Relaxed structures: Mg3CdS3Se

In Mg3CdS3Se, every Cd atom was replaced by Cu or Hg. Each began in the structure of Mg3CdS3Se, and the atoms and the lattice relaxed within its symmetry.

Mg3CdS3Se (Cm), relaxed in r2SCAN (our DFT code):
{"group": "Cm", "cell": {"a": 15.033, "b": 4.111, "c": 7.096, "beta": 117.99}, "sites": [["Cd", "2a", 0.2504, 0.5, 0.4243], ["Mg", "2a", 0.0028, 0.5, 0.8371], ["Mg", "2a", 0.0058, 0, 0.3387], ["Mg", "2a", 0.2443, 0, 0.9027], ["S", "2a", 0.0584, 0.5, 0.2261], ["S", "2a", 0.059, 0, 0.7256], ["S", "2a", 0.3166, 0, 0.6591], ["Se", "2a", 0.3126, 0.5, 0.1364]]}

Mg3CdS3Se (Cm), relaxed in PBEsol (our DFT code):
{"group": "Cm", "cell": {"a": 14.965, "b": 4.1, "c": 7.071, "beta": 118.07}, "sites": [["Cd", "2a", 0.2503, 0.5, 0.4243], ["Mg", "2a", 0.0027, 0.5, 0.837], ["Mg", "2a", 0.0066, 0, 0.3397], ["Mg", "2a", 0.2443, 0, 0.9025], ["S", "2a", 0.0586, 0, 0.7258], ["S", "2a", 0.059, 0.5, 0.2266], ["S", "2a", 0.3157, 0, 0.6563], ["Se", "2a", 0.3128, 0.5, 0.1379]]}

Mg3CdS3Se (Cm), relaxed in vdW-DF3-opt1 (Quantum ESPRESSO):
{"group": "Cm", "cell": {"a": 14.986, "b": 4.094, "c": 7.063, "beta": 117.99}, "sites": [["Cd", "2a", 0.25, 0.5, 0.4233], ["Mg", "2a", 0.0027, 0.5, 0.8365], ["Mg", "2a", 0.0058, 0, 0.339], ["Mg", "2a", 0.2445, 0, 0.9037], ["S", "2a", 0.0585, 0.5, 0.226], ["S", "2a", 0.0592, 0, 0.7261], ["S", "2a", 0.3163, 0, 0.658], ["Se", "2a", 0.313, 0.5, 0.1374]]}

Mg3CdS3Se (Cm), relaxed in AM05 (VASP):
{"group": "Cm", "cell": {"a": 15.015, "b": 4.112, "c": 7.096, "beta": 118.08}, "sites": [["Cd", "2a", 0.2502, 0.5, 0.4241], ["Mg", "2a", 0.0028, 0.5, 0.837], ["Mg", "2a", 0.0065, 0, 0.3396], ["Mg", "2a", 0.2444, 0, 0.9026], ["S", "2a", 0.0587, 0.5, 0.2263], ["S", "2a", 0.0588, 0, 0.7258], ["S", "2a", 0.3158, 0, 0.6569], ["Se", "2a", 0.3127, 0.5, 0.1376]]}

Mg3CdS3Se (Cm), relaxed in r2SCAN+SOC (our DFT code):
{"group": "Cm", "cell": {"a": 15.033, "b": 4.11, "c": 7.095, "beta": 117.99}, "sites": [["Cd", "2a", 0.2503, 0.5, 0.4243], ["Mg", "2a", 0.0028, 0.5, 0.8371], ["Mg", "2a", 0.0058, 0, 0.3387], ["Mg", "2a", 0.2443, 0, 0.9027], ["S", "2a", 0.0585, 0.5, 0.2262], ["S", "2a", 0.0591, 0, 0.7256], ["S", "2a", 0.3166, 0, 0.659], ["Se", "2a", 0.3126, 0.5, 0.1365]]}

Mg3CdS3Se (Cm), relaxed in HSE06 (our DFT code):
{"group": "Cm", "cell": {"a": 15.036, "b": 4.115, "c": 7.103, "beta": 118.03}, "sites": [["Cd", "2a", 0.2504, 0.5, 0.4244], ["Mg", "2a", 0.0029, 0.5, 0.8374], ["Mg", "2a", 0.0058, 0, 0.3388], ["Mg", "2a", 0.2445, 0, 0.9024], ["S", "2a", 0.0584, 0.5, 0.2262], ["S", "2a", 0.0591, 0, 0.7256], ["S", "2a", 0.3165, 0, 0.6587], ["Se", "2a", 0.3125, 0.5, 0.1365]]}

Mg3CdS3Se (Cm), relaxed in LDA (CP2K):
{"group": "Cm", "cell": {"a": 14.945, "b": 4.09, "c": 7.04, "beta": 117.98}, "sites": [["Cd", "2a", 0.2499, 0.5, 0.4226], ["Mg", "2a", 0.0021, 0.5, 0.8369], ["Mg", "2a", 0.0065, 0, 0.3408], ["Mg", "2a", 0.2446, 0, 0.9032], ["S", "2a", 0.0592, 0, 0.7276], ["S", "2a", 0.0593, 0.5, 0.2275], ["S", "2a", 0.3151, 0, 0.6539], ["Se", "2a", 0.3132, 0.5, 0.1375]]}

Mg3CuS3Se (Cm), relaxed in PBEsol (our DFT code):
{"group": "Cm", "cell": {"a": 14.602, "b": 3.936, "c": 6.888, "beta": 117.65}, "sites": [["Cu", "2a", 0.2495, 0.5, 0.4329], ["Mg", "2a", 0.0139, 0, 0.3424], ["Mg", "2a", 0.2451, 0, 0.9072], ["Mg", "2a", 0.4939, 0, 0.8256], ["S", "2a", 0.0588, 0, 0.726], ["S", "2a", 0.0719, 0.5, 0.2265], ["S", "2a", 0.3013, 0, 0.6197], ["Se", "2a", 0.3156, 0.5, 0.1697]]}

Mg3CuS3Se (Cm), relaxed in r2SCAN+SOC (our DFT code):
{"group": "Cm", "cell": {"a": 14.693, "b": 3.955, "c": 6.903, "beta": 117.65}, "sites": [["Cu", "2a", 0.25, 0.5, 0.4324], ["Mg", "2a", 0.0122, 0, 0.341], ["Mg", "2a", 0.2442, 0, 0.906], ["Mg", "2a", 0.4955, 0, 0.828], ["S", "2a", 0.0588, 0, 0.7258], ["S", "2a", 0.0707, 0.5, 0.228], ["S", "2a", 0.3035, 0, 0.6241], ["Se", "2a", 0.315, 0.5, 0.1647]]}

Mg3CuS3Se (Cm), relaxed in HSE06 (our DFT code):
{"group": "Cm", "cell": {"a": 14.801, "b": 3.892, "c": 6.959, "beta": 117.0}, "sites": [["Cu", "2a", 0.2489, 0.5, 0.4316], ["Mg", "2a", 0.0103, 0, 0.3385], ["Mg", "2a", 0.2422, 0, 0.9032], ["Mg", "2a", 0.4968, 0, 0.8323], ["S", "2a", 0.0592, 0, 0.7215], ["S", "2a", 0.0705, 0.5, 0.2247], ["S", "2a", 0.3073, 0, 0.6325], ["Se", "2a", 0.3148, 0.5, 0.1657]]}

Mg3CuS3Se (Cm), relaxed in LDA (CP2K):
{"group": "Cm", "cell": {"a": 14.613, "b": 3.919, "c": 6.847, "beta": 117.57}, "sites": [["Cu", "2a", 0.2493, 0.5, 0.4324], ["Mg", "2a", 0.0129, 0, 0.3415], ["Mg", "2a", 0.2451, 0, 0.9081], ["Mg", "2a", 0.493, 0, 0.8246], ["S", "2a", 0.0594, 0, 0.7271], ["S", "2a", 0.0733, 0.5, 0.2283], ["S", "2a", 0.301, 0, 0.6176], ["Se", "2a", 0.316, 0.5, 0.1703]]}

Mg3HgS3Se (Cm), relaxed in PBEsol (our DFT code):
{"group": "Cm", "cell": {"a": 15.012, "b": 4.112, "c": 7.057, "beta": 117.86}, "sites": [["Hg", "2a", 0.2493, 0.5, 0.4231], ["Mg", "2a", 0.0029, 0.5, 0.836], ["Mg", "2a", 0.007, 0, 0.3406], ["Mg", "2a", 0.2437, 0, 0.9029], ["S", "2a", 0.0574, 0.5, 0.2251], ["S", "2a", 0.0592, 0, 0.7269], ["S", "2a", 0.3168, 0, 0.6593], ["Se", "2a", 0.3138, 0.5, 0.1362]]}

Mg3HgS3Se (Cm), relaxed in vdW-DF3-opt1 (Quantum ESPRESSO):
{"group": "Cm", "cell": {"a": 15.039, "b": 4.107, "c": 7.054, "beta": 117.79}, "sites": [["Hg", "2a", 0.2487, 0.5, 0.422], ["Mg", "2a", 0.0031, 0.5, 0.8356], ["Mg", "2a", 0.0059, 0, 0.3398], ["Mg", "2a", 0.244, 0, 0.9041], ["S", "2a", 0.0565, 0.5, 0.2242], ["S", "2a", 0.0599, 0, 0.727], ["S", "2a", 0.3179, 0, 0.662], ["Se", "2a", 0.3139, 0.5, 0.1354]]}

Mg3HgS3Se (Cm), relaxed in AM05 (VASP):
{"group": "Cm", "cell": {"a": 15.064, "b": 4.125, "c": 7.086, "beta": 117.89}, "sites": [["Hg", "2a", 0.2492, 0.5, 0.4229], ["Mg", "2a", 0.003, 0.5, 0.8361], ["Mg", "2a", 0.0068, 0, 0.3405], ["Mg", "2a", 0.2439, 0, 0.9029], ["S", "2a", 0.0572, 0.5, 0.2249], ["S", "2a", 0.0594, 0, 0.7268], ["S", "2a", 0.317, 0, 0.6598], ["Se", "2a", 0.3136, 0.5, 0.1361]]}

Mg3HgS3Se (Cm), relaxed in r2SCAN+SOC (our DFT code):
{"group": "Cm", "cell": {"a": 15.073, "b": 4.117, "c": 7.076, "beta": 117.8}, "sites": [["Hg", "2a", 0.249, 0.5, 0.4226], ["Mg", "2a", 0.0029, 0.5, 0.8358], ["Mg", "2a", 0.0063, 0, 0.34], ["Mg", "2a", 0.2439, 0, 0.9031], ["S", "2a", 0.057, 0.5, 0.2247], ["S", "2a", 0.0597, 0, 0.7268], ["S", "2a", 0.3175, 0, 0.6613], ["Se", "2a", 0.3137, 0.5, 0.1358]]}

Mg3HgS3Se (Cm), relaxed in HSE06 (our DFT code):
{"group": "Cm", "cell": {"a": 15.078, "b": 4.122, "c": 7.091, "beta": 117.87}, "sites": [["Hg", "2a", 0.2494, 0.5, 0.4224], ["Mg", "2a", 0.0029, 0.5, 0.8365], ["Mg", "2a", 0.0063, 0, 0.3401], ["Mg", "2a", 0.2439, 0, 0.9025], ["S", "2a", 0.0571, 0.5, 0.2252], ["S", "2a", 0.0596, 0, 0.7268], ["S", "2a", 0.3174, 0, 0.661], ["Se", "2a", 0.3134, 0.5, 0.1355]]}

Mg3HgS3Se (Cm), relaxed in LDA (CP2K):
{"group": "Cm", "cell": {"a": 14.985, "b": 4.097, "c": 7.025, "beta": 117.84}, "sites": [["Hg", "2a", 0.2481, 0.5, 0.4238], ["Mg", "2a", 0.0021, 0.5, 0.8329], ["Mg", "2a", 0.0068, 0, 0.3404], ["Mg", "2a", 0.2449, 0, 0.9057], ["S", "2a", 0.0576, 0.5, 0.224], ["S", "2a", 0.0603, 0, 0.7276], ["S", "2a", 0.316, 0, 0.6568], ["Se", "2a", 0.3142, 0.5, 0.1388]]}

Mg3CuS3Se (Cm), held on the lattice of Mg3CdS3Se, relaxed in r2SCAN (our DFT code):
{"group": "Cm", "cell": {"a": 15.033, "b": 4.111, "c": 7.096, "beta": 117.99}, "sites": [["Cu", "2a", 0.2501, 0.5, 0.4319], ["Mg", "2a", 0.0122, 0, 0.3422], ["Mg", "2a", 0.2451, 0, 0.9066], ["Mg", "2a", 0.4978, 0, 0.829], ["S", "2a", 0.0589, 0, 0.7269], ["S", "2a", 0.0693, 0.5, 0.2305], ["S", "2a", 0.3031, 0, 0.6222], ["Se", "2a", 0.3134, 0.5, 0.1607]]}

Mg3CuS3Se (Cm), held on the lattice of Mg3CdS3Se, relaxed in PBEsol (our DFT code):
{"group": "Cm", "cell": {"a": 14.964, "b": 4.1, "c": 7.071, "beta": 118.06}, "sites": [["Cu", "2a", 0.2497, 0.5, 0.4322], ["Mg", "2a", 0.0136, 0, 0.3432], ["Mg", "2a", 0.2457, 0, 0.9069], ["Mg", "2a", 0.4966, 0, 0.8273], ["S", "2a", 0.0588, 0, 0.7274], ["S", "2a", 0.0709, 0.5, 0.231], ["S", "2a", 0.3011, 0, 0.6168], ["Se", "2a", 0.3137, 0.5, 0.1651]]}

Mg3CuS3Se (Cm), held on the lattice of Mg3CdS3Se, relaxed in r2SCAN+SOC (our DFT code):
{"group": "Cm", "cell": {"a": 15.032, "b": 4.111, "c": 7.095, "beta": 117.99}, "sites": [["Cu", "2a", 0.2502, 0.5, 0.432], ["Mg", "2a", 0.0123, 0, 0.3423], ["Mg", "2a", 0.245, 0, 0.9064], ["Mg", "2a", 0.4977, 0, 0.8291], ["S", "2a", 0.0589, 0, 0.7269], ["S", "2a", 0.0693, 0.5, 0.2306], ["S", "2a", 0.3031, 0, 0.6221], ["Se", "2a", 0.3135, 0.5, 0.1606]]}

Mg3CuS3Se (Cm), held on the lattice of Mg3CdS3Se, relaxed in HSE06 (our DFT code):
{"group": "Cm", "cell": {"a": 15.035, "b": 4.115, "c": 7.103, "beta": 118.03}, "sites": [["Cu", "2a", 0.2496, 0.5, 0.4307], ["Mg", "2a", 0.0122, 0, 0.3414], ["Mg", "2a", 0.2445, 0, 0.9052], ["Mg", "2a", 0.4989, 0, 0.8312], ["S", "2a", 0.0589, 0, 0.7259], ["S", "2a", 0.0673, 0.5, 0.2281], ["S", "2a", 0.3057, 0, 0.6277], ["Se", "2a", 0.3129, 0.5, 0.1597]]}

Mg3CuS3Se (Cm), held on the lattice of Mg3CdS3Se, relaxed in LDA (CP2K):
{"group": "Cm", "cell": {"a": 14.944, "b": 4.09, "c": 7.039, "beta": 117.97}, "sites": [["Cu", "2a", 0.2497, 0.5, 0.4331], ["Mg", "2a", 0.0119, 0, 0.3411], ["Mg", "2a", 0.2458, 0, 0.908], ["Mg", "2a", 0.4971, 0, 0.8277], ["S", "2a", 0.0591, 0, 0.7273], ["S", "2a", 0.0722, 0.5, 0.233], ["S", "2a", 0.3009, 0, 0.6145], ["Se", "2a", 0.3133, 0.5, 0.1652]]}
